Relaxed structures: Li3Sb

In Li3Sb, every Sb atom was replaced by N or Bi. Each began in the structure of Li3Sb, and the atoms and the lattice relaxed within its symmetry.

Li3Sb (P63/mmc), relaxed in HSE06 (VASP):
{"group": "P6_3/mmc", "cell": {"a": 4.656, "c": 8.29}, "sites": [["Li", "2b", 0, 0, 0.25], ["Li", "4f", "1/3", "2/3", 0.5877], ["Sb", "2c", "1/3", "2/3", 0.25]]}

Li3Sb (P63/mmc), relaxed in GAM (VASP):
{"group": "P6_3/mmc", "cell": {"a": 4.781, "c": 8.489}, "sites": [["Li", "2b", 0, 0, 0.25], ["Li", "4f", "1/3", "2/3", 0.5874], ["Sb", "2c", "1/3", "2/3", 0.25]]}

Li3N (P63/mmc), relaxed in GAM (VASP):
{"group": "P6_3/mmc", "cell": {"a": 3.62, "c": 6.38}, "sites": [["Li", "2b", 0, 0, 0.25], ["Li", "4f", "1/3", "2/3", 0.5721], ["N", "2c", "1/3", "2/3", 0.25]]}

Li3Bi (P63/mmc), relaxed in HSE06 (VASP):
{"group": "P6_3/mmc", "cell": {"a": 4.759, "c": 8.468}, "sites": [["Bi", "2c", "1/3", "2/3", 0.25], ["Li", "2b", 0, 0, 0.25], ["Li", "4f", "1/3", "2/3", 0.5875]]}

Li3Bi (P63/mmc), relaxed in GAM (VASP):
{"group": "P6_3/mmc", "cell": {"a": 4.945, "c": 8.724}, "sites": [["Bi", "2c", "1/3", "2/3", 0.25], ["Li", "2b", 0, 0, 0.25], ["Li", "4f", "1/3", "2/3", 0.5845]]}

Li3Bi (P63/mmc), held on the lattice of Li3Sb, relaxed in HSE06 (VASP):
{"group": "P6_3/mmc", "cell": {"a": 4.656, "c": 8.29}, "sites": [["Bi", "2c", "1/3", "2/3", 0.25], ["Li", "2b", 0, 0, 0.25], ["Li", "4f", "1/3", "2/3", 0.5885]]}

Li3Bi (P63/mmc), held on the lattice of Li3Sb, relaxed in PBEsol (VASP):
{"group": "P6_3/mmc", "cell": {"a": 4.643, "c": 8.258}, "sites": [["Bi", "2c", "1/3", "2/3", 0.25], ["Li", "2b", 0, 0, 0.25], ["Li", "4f", "1/3", "2/3", 0.5881]]}

Li3Bi (P63/mmc), held on the lattice of Li3Sb, relaxed in r2SCAN (VASP):
{"group": "P6_3/mmc", "cell": {"a": 4.678, "c": 8.325}, "sites": [["Bi", "2c", "1/3", "2/3", 0.25], ["Li", "2b", 0, 0, 0.25], ["Li", "4f", "1/3", "2/3", 0.5889]]}

Li3Bi (P63/mmc), held on the lattice of Li3Sb, relaxed in GAM (VASP):
{"group": "P6_3/mmc", "cell": {"a": 4.782, "c": 8.486}, "sites": [["Bi", "2c", "1/3", "2/3", 0.25], ["Li", "2b", 0, 0, 0.25], ["Li", "4f", "1/3", "2/3", 0.5854]]}
